Relaxed structures: Ta3VO10

In Ta3VO10, one Ta atom in 9 (site 3 of 3) was replaced by Mo or Hf. All runs used one cell of 42 atoms, in which the atoms and the lattice relaxed.

Mo substituting for Ta (site 3 of 3) in Ta3VO10 (Amm2), 1 in 9, spin-polarized, relaxed in r2SCAN:
42
Lattice="-6.9864 3.5955 4.5971 6.9864 -3.5955 4.5971 7.0003 7.2191 0" pbc="T T T"
O 3.521 3.676 0.155
O 3.47 1.45 1.708
O -0.045 2.001 1.722
O 3.555 5.842 1.68
V 3.482 3.197 1.829
O 6.847 5.258 1.823
Ta 6.958 7.216 1.899
Ta 0.005 3.605 2.648
O -2.023 3.644 2.663
O 2.032 3.566 2.663
O 4.854 3.557 2.691
Ta 7.041 3.607 2.703
O 8.896 3.599 2.692
Mo 3.505 7.214 2.684
Ta 3.478 -0.111 2.841
O 1.493 0.044 2.919
O 5.443 -0.032 2.886
O 1.566 7.124 2.979
O 5.443 7.305 2.979
O 0.005 3.605 4.529
O -6.865 3.587 4.575
O 6.874 3.623 4.575
O 3.505 7.214 4.688
O 3.475 -0.062 4.753
O 7.041 1.613 6.319
O 3.525 2.164 6.305
O 10.441 4.992 6.277
V 3.514 0.417 6.426
O 0.113 1.634 6.37
O -0.104 5.575 6.37
O 7.149 5.575 6.42
V 3.505 7.214 6.37
O -3.546 1.936 6.54
Ta 0.005 3.605 6.453
Ta 7.038 3.617 6.496
O 3.556 5.274 6.54
O 2.142 0.058 7.288
O 5.1 7.234 7.289
Ta 6.955 7.226 7.3
Ta 3.517 3.725 7.439
O 1.553 3.646 7.483
O 5.503 3.57 7.516

Mo substituting for Ta (site 3 of 3) in Ta3VO10 (Amm2), 1 in 9, spin-polarized, relaxed in PBEsol:
42
Lattice="-6.9824 3.5944 4.6084 6.9824 -3.5944 4.6084 6.9963 7.2169 0" pbc="T T T"
O 3.528 3.667 0.153
O 3.471 1.455 1.729
O -0.05 1.995 1.738
O 3.551 5.833 1.696
V 3.484 3.2 1.833
O 6.831 5.26 1.828
Ta 6.94 7.214 1.899
O 8.882 3.601 2.646
O -2.018 3.643 2.658
Ta 0.005 3.604 2.661
O 2.027 3.565 2.658
O 4.864 3.558 2.698
Ta 7.017 3.607 2.708
Mo 3.503 7.212 2.702
Ta 3.475 -0.114 2.855
O 1.493 0.03 2.901
O 5.436 -0.039 2.886
O 1.574 7.125 2.998
O 5.432 7.299 2.998
O 0.005 3.604 4.541
O -6.895 3.59 4.584
O 6.904 3.618 4.584
O 3.503 7.212 4.709
O 3.464 -0.054 4.762
O 7.041 1.618 6.346
O 3.521 2.158 6.337
O 10.437 4.997 6.304
V 3.508 0.413 6.442
O 0.12 1.639 6.389
O -0.111 5.569 6.389
O 7.157 5.57 6.436
V 3.503 7.212 6.39
Ta 0.005 3.604 6.465
Ta 7.048 3.616 6.507
O -3.538 1.909 6.585
O 3.547 5.299 6.585
O 2.127 0.055 7.307
O 5.106 7.229 7.254
Ta 6.971 7.223 7.317
O 5.499 3.583 7.509
O 1.556 3.652 7.495
Ta 3.517 3.727 7.464

Hf substituting for Ta (site 3 of 3) in Ta3VO10 (Amm2), 1 in 9, spin-polarized, relaxed in r2SCAN:
42
Lattice="-7.0392 3.5509 4.6552 7.0392 -3.5509 4.6552 7.0381 7.0998 0" pbc="T T T"
O 3.519 3.309 0.199
O 6.931 5.11 1.666
O 3.517 5.434 1.69
O 0.09 1.968 1.76
Ta 7.062 7.083 1.829
V 3.498 3.694 1.919
O 3.521 1.558 2.073
O 8.938 3.53 2.527
Ta 0 3.55 2.725
Ta 6.955 3.552 2.676
O -2.01 3.484 2.778
O 2.009 3.616 2.778
O 4.946 3.608 2.842
Hf 3.519 7.1 2.761
O 1.545 -0.166 2.886
O 5.509 -0.183 2.904
O 1.488 7.076 2.86
O 5.549 7.124 2.86
Ta 3.522 0.018 2.969
O 7.068 3.535 4.555
O 0 3.55 4.606
O 3.519 7.1 4.784
O 3.52 0.241 4.855
O 10.559 5.215 6.346
O 7.145 5.54 6.321
O 0.202 1.59 6.393
O 6.948 1.582 6.415
O -0.202 5.51 6.393
Ta 0 3.55 6.529
Ta 7.014 3.566 6.484
V 3.519 7.1 6.468
V 3.541 -0.144 6.574
O -3.528 1.837 6.71
O 3.517 1.991 6.728
O 3.527 5.263 6.71
O 5.138 7.12 7.182
Ta 0.084 -0.003 7.331
O 2.093 -0.058 7.498
O 5.494 3.715 7.541
Ta 3.517 3.531 7.624
O 1.529 3.733 7.559
O -0.03 0.015 9.211

Hf substituting for Ta (site 3 of 3) in Ta3VO10 (Amm2), 1 in 9, spin-polarized, relaxed in PBEsol:
42
Lattice="-7.0447 3.5502 4.6647 7.0447 -3.5502 4.6647 7.0434 7.0979 0" pbc="T T T"
O 3.523 3.317 0.194
O 6.924 5.115 1.681
O 3.519 5.425 1.719
O 0.082 1.965 1.762
Ta 7.062 7.084 1.833
V 3.498 3.68 1.923
O 3.514 1.568 2.081
O 8.928 3.531 2.509
Ta 0 3.549 2.73
Ta 6.962 3.552 2.688
O -2.002 3.495 2.775
O 2.002 3.604 2.775
O 4.953 3.591 2.838
Hf 3.521 7.098 2.774
O 1.549 -0.165 2.878
O 5.504 -0.18 2.89
O 1.495 7.07 2.87
O 5.548 7.127 2.87
Ta 3.522 0.018 2.975
O 0 3.549 4.614
O 7.07 3.538 4.569
O 3.521 7.098 4.795
O 3.521 0.231 4.859
O 7.163 5.532 6.345
O 0.201 1.593 6.411
O 6.961 1.584 6.426
O 10.568 5.221 6.383
O -0.202 5.505 6.411
Ta 0 3.549 6.532
Ta 7.025 3.562 6.498
V 3.521 7.098 6.481
V 3.545 -0.132 6.587
O -3.531 1.824 6.748
O 3.53 1.98 6.745
O 3.53 5.274 6.748
O 5.16 7.115 7.174
Ta 0.081 -0.003 7.353
O 2.09 -0.042 7.502
O 5.495 3.713 7.543
Ta 3.522 3.531 7.64
O 1.54 3.729 7.555
O 7.017 7.109 9.234
